Computed properties of HgBeS2 (P3m1)

HgBeS2 was derived from HgZnS2 (P3m1; itself made from ZnS by substitution) by replacing Zn by Be.

Structure relaxed by PBEsol in the program VASP. Also run on that structure: the hybrid HSE06@PBE (GPAW). Relaxed separately: the machine-learned potential PET-OMat-S.

Computing times, on virtual CPUs of a shared server
Method | k-points | One run
PBEsol (VASP) | 9×9×5 | not given
HSE06@PBE (GPAW) | 5×5×3 | 42 s on 2 CPUs
PET-OMat-S | n/a | under 1 s on 1 CPU
One run is the wall time to compute the 4-atom cell from scratch, at fixed geometry with those k-points, plus any analysis of its bands, orbitals and charges, which differs between methods.

Spin-orbit coupling is left out of the properties listed below, though the crystal holds Hg. The formation energy's elemental references include the S8 molecule.

data_HgBeS2
_symmetry_space_group_name_H-M 'P3m1'
_symmetry_Int_Tables_number 156
_cell_length_a 3.714
_cell_length_b 3.714
_cell_length_c 6.429
_cell_angle_alpha 90
_cell_angle_beta 90
_cell_angle_gamma 120
loop_
_atom_site_label
_atom_site_fract_x
_atom_site_fract_y
_atom_site_fract_z
S1 0 0 0.6804
S2 0.3333 0.6667 0.0948
Be1 0 0 0.9991
Hg1 0.3333 0.6667 0.4757

Be has 4 S at 2.05 to 2.23 Å; Hg has 4 S at 2.45 to 2.52 Å.

At 0 K, PBEsol finds no imaginary vibration at the zone centre.

Property | Method and value
Band gap (eV) | PBEsol gives 0.76, HSE06@PBE gives 1.81
Formation energy (eV/atom) | PBEsol gives −0.490, PET-OMat-S gives −0.444
Volume per atom (Å³) | PBEsol gives 19.20, PET-OMat-S gives 20.02
Bulk modulus (GPa) | PBEsol gives 70, PET-OMat-S gives 63
Harmonic-mean electron mass (m_e) | PBEsol gives 0.136
Harmonic-mean hole mass (m_e) | PBEsol gives 0.35

In PBEsol the gap is direct; the valence edge is mainly S p; the conduction edge is mainly Hg s and S s. Local-orbital LDA in the program SIESTA disagrees on the formation energy, giving −0.684 eV/atom.